Orthorhombic Ti3MoAl8 from first principles

The starting structure is that of TiAl2 (Cmmm), with 1/4 of the Ti replaced by Mo in one ordered arrangement.

Method
VASP relaxed the cell in r2SCAN, with PBE PAW potentials (Al, Ti_sv, Mo_sv), a 450 eV cutoff, Gaussian smearing of 0.1 eV. A copy was also relaxed with PBEsol (GPAW) and the machine-learned potential MACE-MPA-0.

Computing times, on virtual CPUs of a shared Intel Xeon server
Method | k-points | One run
r2SCAN (VASP) | 4×8×8 | not given
r2SCAN (GPAW) | 4×8×8 | 6.2 min on 8 CPUs
PBEsol (GPAW) | 4×8×8 | 2.6 min on 6 CPUs
TPSS (VASP) | 4×8×8 | not given
MACE-MPA-0 | n/a | under 1 s on 1 CPU
One run is the wall time to compute the 12-atom cell from scratch, at fixed geometry with those k-points, plus any analysis of its bands, orbitals and charges, which differs between methods.

The density of states is a broadened average over interpolated bands, and can be 20% or more from the value at the Fermi level itself. The k-mesh alone can make changes of about 3% in the density of states, so its trend here is hardly resolved.

Structure
The crystal is orthorhombic (Amm2). Its primitive cell in POSCAR format:
Ti3MoAl8
1.0
-7.8875 0 0
0 6.0519 1.9443
0 6.0519 -1.9443
Al Ti Mo
8 3 1
Direct
0 0.5002 0.5002
0.7499 0.0002 0.0002
0.7484 0.674 0.674
0.7473 0.327 0.327
0.5 0.5003 0.5003
0.2501 0.0002 0.0002
0.2516 0.674 0.674
0.2527 0.327 0.327
0 0.843 0.843
0 0.1566 0.1566
0.5 0.8467 0.8467
0.5 0.1508 0.1508

Properties
Property | Method and value
Formation energy (eV/atom) | r2SCAN gives −0.412, PBEsol gives −0.368, MACE-MPA-0 gives −0.374
Volume per atom (Å³) | r2SCAN gives 15.47, PBEsol gives 15.39, MACE-MPA-0 gives 15.58
Bulk modulus (GPa) | MACE-MPA-0 gives 131
Density of states within 0.4 eV of E_F (states/eV per atom) | r2SCAN gives 0.49, PBEsol gives 0.56

It has no band gap in r2SCAN, and the states at the Fermi level are mainly Ti d and Mo d. The force field EAM disagrees on the bulk modulus, giving 57 GPa.

Stability
At 0 K, MACE-MPA-0 finds no imaginary vibration in a supercell of 48 atoms.